Relaxed structures: Ca2Al2O5

In Ca2Al2O5, a fraction x of the Al atoms was replaced by Co. Every composition used one cell of 18 atoms with 4 of these sites, and the atoms and the lattice relaxed.

Ca4Al3CoO10 (C2), spin-polarized, relaxed in PBEsol:
{"group": "C2", "cell": {"a": 15.45, "b": 5.175, "c": 5.42, "beta": 109.73}, "sites": [["Al", "2b", 0, 0.9919, 0.5], ["Al", "4c", 0.2455, 0.0378, 0.673], ["Ca", "4c", 0.108, 0.4975, 0.634], ["Ca", "4c", 0.109, 0.005, 0.0807], ["Co", "2a", 0, 0.4924, 0], ["O", "4c", 0.0122, 0.7429, 0.2575], ["O", "4c", 0.0122, 0.2454, 0.2636], ["O", "4c", 0.134, 0.9797, 0.6815], ["O", "4c", 0.1548, 0.4558, 0.073], ["O", "4c", 0.2492, 0.8782, 0.3843]]}

Ca2AlCoO5 (P1), spin-polarized, not the ground state, relaxed in r2SCAN:
18
Lattice="-0.0015 -0.0039 5.2073 0.0316 5.3928 -0.004 -7.392 2.653 2.6037" pbc="T T T"
O -0.144 1.365 1.255
O -3.681 1.978 2.08
O -5.083 4.943 2.355
O -1.967 5.138 2.48
Al -0.009 5.39 2.55
Ca -5.785 2.788 2.567
Ca -1.595 2.814 2.576
Al -3.606 5.749 2.8
O -0.17 1.341 3.86
O -7.206 6.679 3.862
O -3.672 5.986 4.573
O -2.173 3.066 5.038
O -5.477 2.884 5.118
Ca -5.749 5.244 5.234
Ca -1.578 5.294 5.19
Co -3.761 2.363 5.375
O -7.226 6.705 6.469
Co -7.359 5.348 7.76

Ca2AlCoO5 (P1), spin-polarized, not the ground state, relaxed in PBEsol:
18
Lattice="-0.0005 -0.0004 5.1852 0.0312 5.3815 -0.0005 -7.3508 2.6495 2.5931" pbc="T T T"
O -0.152 1.371 1.247
O -3.656 1.991 2.078
O -5.079 4.938 2.342
O -1.957 5.116 2.461
Al -0.01 5.38 2.54
Ca -5.751 2.787 2.552
Ca -1.583 2.813 2.572
Al -3.593 5.739 2.79
O -0.175 1.336 3.848
O -7.149 6.67 3.846
O -3.651 5.966 4.57
O -2.129 3.059 5.012
Co 0.008 2.695 5.136
O -5.44 2.894 5.092
Ca -5.719 5.233 5.219
Ca -1.569 5.28 5.173
Co -3.731 2.353 5.356
O -7.179 6.694 6.449

Ca4AlCo3O10 (Cm), spin-polarized, relaxed in PBEsol (doubtful):
{"group": "Cm", "cell": {"a": 7.577, "b": 14.125, "c": 5.232, "beta": 133.33}, "sites": [["Al", "2a", 0.1742, 0.5, 0.4635], ["Ca", "4b", 0.2193, 0.1432, 0.9632], ["Ca", "4b", 0.2749, 0.357, 0.0285], ["Co", "2a", 0.3197, 0, 0.6055], ["Co", "4b", 0.25, 0.2494, 0.4877], ["O", "2a", 0.1352, 0.5, 0.7643], ["O", "2a", 0.3808, 0, 0.0321], ["O", "4b", 0.0036, 0.2693, 0.4948], ["O", "4b", 0.1865, 0.1153, 0.4131], ["O", "4b", 0.3162, 0.3915, 0.5282], ["O", "4b", 0.4946, 0.2345, 0.9866]]}

Ca2Co2O5 (Ima2), spin-polarized, not the ground state, relaxed in r2SCAN (doubtful: the cell's symmetry or starting geometry may have kept it from a lower structure):
{"group": "Ima2", "cell": {"a": 14.837, "b": 5.462, "c": 5.236}, "sites": [["Ca", "8c", 0.1077, 0.5206, 0.505], ["Co", "4a", 0, 0, 0.5121], ["Co", "4b", 0.25, 0.0595, 0.4669], ["O", "4b", 0.25, 0.1127, 0.0991], ["O", "8c", 0.0129, 0.2477, 0.2604], ["O", "8c", 0.1392, 0.5606, 0.0282]]}

Ca2Co2O5 (Ima2), spin-polarized, not the ground state, relaxed in PBEsol (doubtful: the cells may be in different spin or electronic states, so their differences needn't come from the stated change):
{"group": "Ima2", "cell": {"a": 14.452, "b": 5.433, "c": 5.217}, "sites": [["Ca", "8c", 0.1073, 0.0211, 0.9948], ["Co", "4a", 0, 0, 0.4865], ["Co", "4b", 0.25, 0.5633, 0.0332], ["O", "4b", 0.25, 0.6131, 0.3971], ["O", "8c", 0.0156, 0.7468, 0.2398], ["O", "8c", 0.1343, 0.0579, 0.4743]]}
